Crystal record: SrCa5Ni3Si9 (Amm2)

This crystal was derived from Ba2NiSi3 (P-62m) by replacing Ba by Ca, then replacing 16.7% of the Ca by Sr in an ordered pattern.

r2SCAN: meta-GGA DFT (VASP), gave the structure
PBEsol: plane-wave DFT (VASP), relaxed for itself
SevenNet-l3i5: machine-learned potential, relaxed for itself

Computing times, on virtual CPUs of a shared Intel Xeon server
Method | k-points | One run
r2SCAN (VASP) | 4×4×8 | 7 min on 16 CPUs
PBEsol (VASP) | 4×4×8 | 2.3 min on 8 CPUs
SevenNet-l3i5 | n/a | under 1 s on 1 CPU
One run is the wall time to compute the 18-atom cell from scratch, at fixed geometry with those k-points, plus any analysis of its bands, orbitals and charges, which differs between methods.

The properties listed below are for a state with no moment on Ni. The density of states is a broadened average over interpolated bands, and can be 20% or more from the value at the Fermi level itself.

{"space_group": "Amm2 (No. 38)", "abc_angstrom": [3.775, 18.206, 10.509], "angles": [90, 90, 90], "sites": [["Si", "2b", 0.5, 0, 0.8558], ["Si", "4e", 0.5, 0.0676, 0.0582], ["Si", "4e", 0.5, 0.2411, 0.4528], ["Si", "4e", 0.5, 0.1091, 0.4245], ["Si", "4e", 0.5, 0.3399, 0.1366], ["Ni", "2a", 0, 0, 0.9883], ["Ni", "4d", 0, 0.3294, 0.0049], ["Sr", "2a", 0, 0, 0.2807], ["Ca", "4d", 0, 0.3588, 0.3586], ["Ca", "2a", 0, 0, 0.6142], ["Ca", "4d", 0, 0.1924, 0.195]]}

Property | Method and value
Formation energy (eV/atom) | r2SCAN gives −0.506, PBEsol gives −0.521, SevenNet-l3i5 gives −0.476
Volume per atom (Å³) | r2SCAN gives 20.06, PBEsol gives 19.42, SevenNet-l3i5 gives 19.79
Density of states within 0.4 eV of E_F (states/eV per atom) | r2SCAN gives 0.32, PBEsol gives 0.37

It has no band gap in r2SCAN, and the states at the Fermi level are mainly Ni d and Si p.

Its r2SCAN energy of mixing from Ca2NiSi3 and Sr2NiSi3 in the P-62m structure is +14 meV/atom.